Relaxed structures: TiMoC

In TiMoC, every Ti atom was replaced by V, Zr or Hf. Each began in the structure of TiMoC, and the atoms and the lattice relaxed within its symmetry.

TiMoC (P31m), relaxed in r2SCAN (our DFT code):
{"group": "P31m", "cell": {"a": 5.215, "c": 4.783}, "sites": [["C", "1a", 0, 0, 0.0008], ["C", "2b", "1/3", "2/3", 0.4992], ["Mo", "3c", 0, 0.3384, 0.7528], ["Ti", "3c", 0, 0.6621, 0.2474]]}

TiMoC (P31m), relaxed in WC (GPAW):
{"group": "P31m", "cell": {"a": 5.186, "c": 4.763}, "sites": [["C", "1a", 0, 0, 0.0002], ["C", "2b", "1/3", "2/3", 0.5], ["Mo", "3c", 0, 0.3372, 0.7517], ["Ti", "3c", 0, 0.6622, 0.2482]]}

VMoC (P31m), relaxed in PBEsol (our DFT code):
{"group": "P31m", "cell": {"a": 5.069, "c": 4.616}, "sites": [["C", "1a", 0, 0, 0.0179], ["C", "2b", "1/3", "2/3", 0.4861], ["Mo", "3c", 0, 0.3364, 0.7554], ["V", "3c", 0, 0.6601, 0.2478]]}

VMoC (P31m), relaxed in WC (GPAW):
{"group": "P31m", "cell": {"a": 5.084, "c": 4.625}, "sites": [["C", "1a", 0, 0, 0.0168], ["C", "2b", "1/3", "2/3", 0.4872], ["Mo", "3c", 0, 0.3362, 0.7552], ["V", "3c", 0, 0.6603, 0.2478]]}

ZrMoC (P31m), relaxed in r2SCAN (our DFT code):
{"group": "P31m", "cell": {"a": 5.454, "c": 5.015}, "sites": [["C", "1a", 0, 0, 0.9675], ["C", "2b", "1/3", "2/3", 0.5266], ["Mo", "3c", 0, 0.3385, 0.7475], ["Zr", "3c", 0, 0.6652, 0.2456]]}

ZrMoC (P31m), relaxed in PBEsol (our DFT code):
{"group": "P31m", "cell": {"a": 5.403, "c": 4.992}, "sites": [["C", "1a", 0, 0, 0.968], ["C", "2b", "1/3", "2/3", 0.5264], ["Mo", "3c", 0, 0.3375, 0.7467], ["Zr", "3c", 0, 0.6651, 0.2463]]}

ZrMoC (P31m), relaxed in WC (GPAW):
{"group": "P31m", "cell": {"a": 5.409, "c": 4.988}, "sites": [["C", "1a", 0, 0, 0.9684], ["C", "2b", "1/3", "2/3", 0.5257], ["Mo", "3c", 0, 0.3372, 0.7468], ["Zr", "3c", 0, 0.665, 0.2466]]}

HfMoC (P31m), relaxed in r2SCAN (our DFT code):
{"group": "P31m", "cell": {"a": 5.42, "c": 4.952}, "sites": [["C", "1a", 0, 0, 0.9756], ["C", "2b", "1/3", "2/3", 0.5193], ["Hf", "3c", 0, 0.6646, 0.2449], ["Mo", "3c", 0, 0.3386, 0.7504]]}

HfMoC (P31m), relaxed in WC (GPAW):
{"group": "P31m", "cell": {"a": 5.394, "c": 4.938}, "sites": [["C", "1a", 0, 0, 0.9737], ["C", "2b", "1/3", "2/3", 0.5211], ["Hf", "3c", 0, 0.6644, 0.2455], ["Mo", "3c", 0, 0.3376, 0.7492]]}

ZrMoC (P31m), held on the lattice of TiMoC, relaxed in r2SCAN (our DFT code):
{"group": "P31m", "cell": {"a": 5.215, "c": 4.783}, "sites": [["C", "1a", 0, 0, 0.9689], ["C", "2b", "1/3", "2/3", 0.5234], ["Mo", "3c", 0, 0.3393, 0.7516], ["Zr", "3c", 0, 0.6647, 0.2432]]}

ZrMoC (P31m), held on the lattice of TiMoC, relaxed in PBEsol (our DFT code):
{"group": "P31m", "cell": {"a": 5.175, "c": 4.761}, "sites": [["C", "1a", 0, 0, 0.9692], ["C", "2b", "1/3", "2/3", 0.5234], ["Mo", "3c", 0, 0.3386, 0.7511], ["Zr", "3c", 0, 0.6645, 0.2436]]}

ZrMoC (P31m), held on the lattice of TiMoC, relaxed in WC (GPAW):
{"group": "P31m", "cell": {"a": 5.186, "c": 4.763}, "sites": [["C", "1a", 0, 0, 0.9697], ["C", "2b", "1/3", "2/3", 0.523], ["Mo", "3c", 0, 0.3383, 0.7509], ["Zr", "3c", 0, 0.6646, 0.2439]]}
